La3AlO6 (Cm)

This crystal was built from La3YO6 (Cm; itself made from La2O3 by substitution) by replacing Y by Al.

Structure relaxed by r2SCAN in the program VASP. Relaxed separately: PBEsol (VASP) and the machine-learned potential MACE-MPA-0.

Computing times, on virtual CPUs of a shared server
Method | k-points | One run
r2SCAN (VASP) | 7×5×7 | 2.9 min on 8 CPUs
PBEsol (VASP) | 7×5×7 | 5.1 min on 2 CPUs
MACE-MPA-0 | n/a | under 1 s on 1 CPU
One run is the wall time to compute the 10-atom cell from scratch, at fixed geometry with those k-points, plus any analysis of its bands, orbitals and charges, which differs between methods.

An atom moved by 1.1 Å as the cell relaxed, so its bonds may not be those that it was built with. The cell's proportions changed by 24% as it relaxed.

{"space_group": "Cm (No. 8)", "abc_angstrom": [13.001, 3.939, 5.966], "angles": [90, 107.96, 90], "sites": [["O", "2a", 0.5965, 0, 0.0821], ["O", "2a", 0.8008, 0, 0.4146], ["O", "2a", 0.954, 0, 0.844], ["O", "2a", 0.1671, 0, 0.4724], ["O", "2a", 0.3323, 0, 0.0259], ["O", "2a", 0.5436, 0, 0.5252], ["Al", "2a", 0.6586, 0, 0.3906], ["La", "2a", 0.9413, 0, 0.2142], ["La", "2a", 0.3713, 0, 0.6556], ["La", "2a", 0.1345, 0, 0.8754]]}

Band gap (eV): r2SCAN gives 3.51, PBEsol gives 3.01
Formation energy (eV/atom): r2SCAN gives −3.562, PBEsol gives −3.330, MACE-MPA-0 gives −3.408
Volume per atom (Å³): r2SCAN gives 14.53, PBEsol gives 14.26, MACE-MPA-0 gives 14.87
Bulk modulus (GPa): MACE-MPA-0 gives 97
Harmonic-mean electron mass (m_e): r2SCAN gives 0.745, PBEsol gives 0.657

In r2SCAN the gap is indirect; the valence edge is mainly O p; the conduction edge is mainly La f and La d.

At 0 K, MACE-MPA-0 finds no imaginary vibration in a supercell of 40 atoms.